Relaxed structures: VTaO4

One point defect at a time was put into VTaO4: V vacancy; Ta vacancy; V-on-Ta antisite. The perfect cell has 24 atoms. Its lattice was held, and the atoms relaxed.

A neutral V vacancy in VTaO4 (Cmmm), 24-atom cell, spin-polarized, relaxed in PBE (VASP):
{"group": "Imm2", "cell": {"a": 6.742, "b": 12.143, "c": 6.617}, "sites": [["O", "4c", 0.1897, 0.5, 0.4932], ["O", "4c", 0.1926, 0, 0.4963], ["O", "4d", 0, 0.1463, 0.7951], ["O", "4d", 0, 0.1501, 0.2019], ["O", "4d", 0, 0.3764, 0.1851], ["O", "4d", 0, 0.3783, 0.8012], ["O", "8e", 0.1987, 0.2508, 0.4952], ["Ta", "4d", 0, 0.1277, 0.5169], ["Ta", "4d", 0, 0.3808, 0.5046], ["V", "2b", 0, 0.5, 0.0015], ["V", "4d", 0, 0.2423, 0.0136]]}

A neutral Ta vacancy in VTaO4 (Cmmm), 24-atom cell, spin-polarized, relaxed in PBE (VASP):
23
Lattice="0 6.6173 0 -6.7419 0 0 3.3709 -3.3086 6.0715" pbc="T T T"
O -0.011 1.281 0.006
Ta -0.086 3.363 0.05
O -3.383 4.507 0.08
V -3.366 3.513 1.43
V -0.123 0.044 1.483
O -1.336 3.33 1.509
O -5.457 3.336 1.555
O -4.951 -0.004 1.709
O -1.859 -0.007 1.734
Ta -3.507 0.088 2.848
O -3.366 2.016 2.945
O -3.363 4.634 2.968
O -0.031 -1.304 3.22
O -0.015 1.267 3.176
Ta 0.134 3.168 3.253
O -1.492 3.305 4.381
O 1.55 3.291 4.402
V -3.237 3.344 4.516
V -0.196 -0.249 4.627
O -2.023 -0.018 4.622
O 2.106 0 4.552
O -0.04 -1.198 6.009
O 3.368 2.054 6.068

A neutral V-on-Ta antisite in VTaO4 (Cmmm), 24-atom cell, spin-polarized, relaxed in PBE (VASP):
{"group": "Immm", "cell": {"a": 6.617, "b": 6.742, "c": 12.143}, "sites": [["O", "4e", 0.1965, 0, 0], ["O", "4f", 0.2006, 0, 0.5], ["O", "8l", 0, 0.299, 0.1256], ["O", "8l", 0, 0.3052, 0.3757], ["O", "8m", 0.194, 0, 0.25], ["Ta", "2b", 0, 0.5, 0.5], ["Ta", "4j", 0, 0.5, 0.2409], ["V", "2d", 0, 0.5, 0], ["V", "4i", 0, 0, 0.1228], ["V", "4i", 0, 0, 0.3819]]}
